Crystal record: VNbC (P2/m)

VNbC was modelled from TaNbC (P2/m; itself made from Ta2C by substitution) by replacing Ta by V.

Structure relaxed by LDA in the program VASP. Relaxed separately: the machine-learned potential PET-OMat-S.

Computing times, on virtual CPUs of a shared server
Method | k-points | One run
LDA (VASP) | 7×11×7 | not given
SCAN (GPAW) | 7×11×7 | 4.3 min on 8 CPUs
PET-OMat-S | n/a | under 1 s on 1 CPU
One run is the wall time to compute the 6-atom cell from scratch, at fixed geometry with those k-points, plus any analysis of its bands, orbitals and charges, which differs between methods.

The density of states is a broadened average over interpolated bands, and can be 20% or more from the value at the Fermi level itself. The formation energy's elemental references include diamond-cubic C.

data_VNbC
_symmetry_space_group_name_H-M 'P2/m'
_symmetry_Int_Tables_number 10
_cell_length_a 4.699
_cell_length_b 3.016
_cell_length_c 5.09
_cell_angle_alpha 90
_cell_angle_beta 94.98
_cell_angle_gamma 90
loop_
_atom_site_label
_atom_site_fract_x
_atom_site_fract_y
_atom_site_fract_z
C1 0 0 0
C2 0 0.5 0.5
Nb1 0.2728 0.5 0.1912
V1 0.2274 0 0.684

Property | LDA | PET-OMat-S
Formation energy (eV/atom) | −0.503 | −0.467
Volume per atom (Å³) | 11.98 | 12.63
Bulk modulus (GPa) | n/a | 205
Density of states at E_F (states/eV per atom) | 0.41 | n/a

It has no band gap in LDA, and the states at the Fermi level are mainly V d and Nb d.

At 0 K, PET-OMat-S finds no imaginary vibration in a supercell of 48 atoms.